BaErNi2O5 (P4/mmm)

The starting structure is that of BaDyFe2O5 (Pmma), with Dy replaced by Er, and Fe replaced by Ni.

VASP relaxed the atoms and the lattice in PBE+U, with PBE PAW potentials (O, Ni_pv, Ba_sv_GW, Er_3), a 520 eV cutoff, Gaussian smearing of 0.05 eV, U = 6.2 eV on Ni d and 3×6×3 k-points along the computed cell's own vectors. r2SCAN was run once at that geometry, with no U, from the same starting spins. The spins are collinear and spin–orbit coupling is left out, so no moment has an orbital part. An atom's moment is the part within a sphere round it, so the atoms' moments needn't add up to the cell's. In a test, such moments on V to Ni lay typically 0.2 to 0.4 μB from measured ordered moments. In a test, a search of spin orders like the one below ended with antiparallel spins for three in four known antiferromagnets, and with parallel ones for seven in eight ferromagnets.

Computing times, on virtual CPUs of a shared Intel Xeon server
Method | k-points | Work | Runs | Total CPU time
PBE+U (VASP) | 3×6×3 | 1 cell of 18 atoms, relaxed | 10 | 4.3 h
r2SCAN (VASP) | 3×6×3 | 1 cell of 18 atoms, fixed geometry | 1 | 42 min
A total includes any relaxation, mostly from another method's geometry, and further runs for band edges, spin states, other properties or references, whose cells and meshes can differ.

The 4f electrons of Er are frozen in the core, as in Er³⁺, so no computed moment includes theirs. By Hund's rules the free ion has 9 μB, from spin and orbit together, and a crystal's field can lower that. In a metal, r2SCAN tends to overstate moments. The PBE+U formation energy is against the pure elements, each relaxed by the same method but with no U on Ni. It includes the fitted corrections of Wang et al. (2021) that the Materials Project uses: −0.687 eV for each O and −2.541 eV for each Ni. In a test on known compounds, such values lay typically 0.05 eV per atom from measured enthalpies, and over 0.18 in one case of ten. It doesn't show whether the crystal is stable against other compounds.

The crystal is tetragonal, P4/mmm (No. 123), with a = 3.878 Å, c = 7.601 Å. These and the sites are of the conventional cell, and the computed one has 18 atoms.

Element | Site | Position | Spin moment in PBE+U, without the 4f electrons of Er (μB) | Spin moment in r2SCAN, without the 4f electrons of Er (μB)
O | 4i | 0, 1/2, 0.3174 | −0.07 | 0.02
O | 1c | 1/2, 1/2, 0 | 0.00 | 0.12
Ni | 2h | 1/2, 1/2, 0.2610 | 1.62 | 1.34
Ba | 1a | 0, 0, 0 | 0.00 | 0.00
Er | 1b | 0, 0, 1/2 | 0.02 | 0.01

Property | Method and value
Net spin moment of the 18-atom cell, without the 4f electrons of Er | PBE+U gives 6.00 μB, r2SCAN gives 5.98 μB
Formation energy | PBE+U gives −2.339 eV/atom
Volume | PBE+U gives 12.70 Å³ per atom

In PBE+U the state given has parallel spins, and no gap or one of under 0.1 eV. Its spins started with sizes of 3 μB on Ni. The crystal was first relaxed from a start with parallel spins, and two other patterns of signs were then tried at that geometry. The first state is the one given. The nearest other had antiparallel spins that cancel, and lay 36 meV per atom of Ni above it. An order that wasn't tried may lie lower. The relaxation kept the symmetry of the atoms and their starting spins. Any distortions of under 0.02 Å were then averaged out. The crystal started in the space group Pmma and ended in P4/mmm.